Relaxed structures: ScBi2TiO6

Biaxial strain was applied to ScBi2TiO6 in the (0001) plane. Positive strain is tensile. Indices refer to the conventional cell of the ordered crystal (R3). The atoms and the rest of the lattice relaxed, so that the only stress is the imposed one.

ScBi2TiO6 (R3), -1.5% biaxial strain in the (0001) plane, relaxed in PBE (VASP):
{"group": "R3", "cell": {"a": 5.719, "c": 13.903}, "sites": [["Bi", "3a", 0, 0, 0.0216], ["Bi", "3a", 0, 0, 0.4993], ["O", "9b", 0.0034, 0.4265, 0.5457], ["O", "9b", 0.0249, 0.5891, 0.0438], ["Sc", "3a", 0, 0, 0.7834], ["Ti", "3a", 0, 0, 0.2701]]}

ScBi2TiO6 (R3), -3% biaxial strain in the (0001) plane, relaxed in PBE (VASP):
{"group": "R3", "cell": {"a": 5.632, "c": 14.399}, "sites": [["Bi", "3a", 0, 0, 0.4979], ["Bi", "3a", 0, 0, 0.9935], ["O", "9b", 0.1052, 0.3401, 0.7855], ["O", "9b", 0.1068, 0.7495, 0.2898], ["Sc", "3a", 0, 0, 0.2191], ["Ti", "3a", 0, 0, 0.7206]]}

ScBi2TiO6 (R3), -4.5% biaxial strain in the (0001) plane, relaxed in PBE (VASP):
{"group": "R3", "cell": {"a": 5.545, "c": 14.801}, "sites": [["Bi", "3a", 0, 0, 0.0001], ["Bi", "3a", 0, 0, 0.4971], ["O", "9b", 0.1054, 0.7491, 0.2898], ["O", "9b", 0.1067, 0.3398, 0.7852], ["Sc", "3a", 0, 0, 0.2186], ["Ti", "3a", 0, 0, 0.7158]]}

ScBi2TiO6 (R3), -4.5% biaxial strain in the (0001) plane, other dimensions held, relaxed in PBE (VASP):
{"group": "R3", "cell": {"a": 5.545, "c": 13.642}, "sites": [["Bi", "3a", 0, 0, 0.4876], ["Bi", "3a", 0, 0, 0.9793], ["O", "9b", 0.0936, 0.3389, 0.7893], ["O", "9b", 0.1014, 0.7453, 0.2931], ["Sc", "3a", 0, 0, 0.2192], ["Ti", "3a", 0, 0, 0.7234]]}
